Relaxed structures: Ti3Bi

In Ti3Bi, every Ti atom was replaced by Na, Zr or Hf. Each began in the structure of Ti3Bi, and the atoms and the lattice relaxed within its symmetry.

Ti3Bi (P63/mmc), unstable to distortion according to a learned potential, relaxed in r2SCAN:
{"group": "P6_3/mmc", "cell": {"a": 5.951, "c": 4.831}, "sites": [["Bi", "2d", "1/3", "2/3", 0.75], ["Ti", "6h", 0.1594, 0.3187, 0.25]]}

Na3Bi (P63/mmc), relaxed in r2SCAN:
{"group": "P6_3/mmc", "cell": {"a": 6.971, "c": 5.6}, "sites": [["Bi", "2d", "1/3", "2/3", 0.75], ["Na", "6h", 0.1831, 0.3661, 0.25]]}

Hf3Bi (P63/mmc), unstable to distortion according to a learned potential, relaxed in r2SCAN:
{"group": "P6_3/mmc", "cell": {"a": 6.283, "c": 5.216}, "sites": [["Bi", "2d", "1/3", "2/3", 0.75], ["Hf", "6h", 0.1627, 0.3255, 0.25]]}

Hf3Bi (P63/mmc), unstable to distortion according to a learned potential, relaxed in PBEsol:
{"group": "P6_3/mmc", "cell": {"a": 6.243, "c": 5.15}, "sites": [["Bi", "2d", "1/3", "2/3", 0.75], ["Hf", "6h", 0.1623, 0.3246, 0.25]]}

Hf3Bi (P63/mmc), held on the lattice of Ti3Bi, relaxed in r2SCAN:
{"group": "P6_3/mmc", "cell": {"a": 5.95, "c": 4.831}, "sites": [["Bi", "2d", "1/3", "2/3", 0.75], ["Hf", "6h", 0.1636, 0.3273, 0.25]]}

Hf3Bi (P63/mmc), held on the lattice of Ti3Bi, relaxed in PBEsol:
{"group": "P6_3/mmc", "cell": {"a": 5.911, "c": 4.763}, "sites": [["Bi", "2d", "1/3", "2/3", 0.75], ["Hf", "6h", 0.1635, 0.3269, 0.25]]}
